CrFeP2 (P-3m1)

This crystal was derived from CrFeSb2 (P-3m1; itself made from MnSb by substitution) by replacing Sb by P.

We optimised the atoms and lattice with plane-wave PBEsol in GPAW, keeping the symmetry. For comparison we relaxed it with the machine-learned potential MACE-MPA-0.

Computing times, on virtual CPUs of a shared server
Method | k-points | One run
PBEsol (GPAW) | 12×12×8 | 2.2 min on 2 CPUs
MACE-MPA-0 | n/a | under 1 s on 1 CPU
One run is the wall time to compute the 4-atom cell from scratch, at fixed geometry with those k-points, plus any analysis of its bands, orbitals and charges, which differs between methods.

The cell's proportions changed by 29% as it relaxed. A machine-learned potential finds that this structure, once disturbed, distorts and gains at least 106 meV per atom. The density of states is a broadened average over interpolated bands, and can be 20% or more from the value at the Fermi level itself. The properties listed below are for a state with no moment on Cr or Fe. The formation energy's elemental references include orthorhombic P. The Fermi velocity is from interpolated bands, which at times puts it 10 to 20% too low.

data_CrFeP2
_symmetry_space_group_name_H-M 'P-3m1'
_symmetry_Int_Tables_number 164
_cell_length_a 3.168
_cell_length_b 3.168
_cell_length_c 5.468
_cell_angle_alpha 90
_cell_angle_beta 90
_cell_angle_gamma 120
loop_
_atom_site_label
_atom_site_fract_x
_atom_site_fract_y
_atom_site_fract_z
Cr1 0 0 0.5
Fe1 0 0 0
P1 0.3333 0.6667 0.2357

Property | PBEsol | MACE-MPA-0
Formation energy (eV/atom) | n/a | −0.437
Volume per atom (Å³) | 11.88 | 11.90
Bulk modulus (GPa) | n/a | 147
Density of states at E_F (states/eV per atom) | 0.69 | n/a
Mean Fermi velocity (10⁵ m/s) | 2.3 | n/a

It has no band gap in PBEsol, and the states at the Fermi level are mainly Fe d and Cr d.

At 0 K, MACE-MPA-0 finds it unstable, with imaginary vibration in a supercell of 16 atoms (down to 200i cm⁻¹).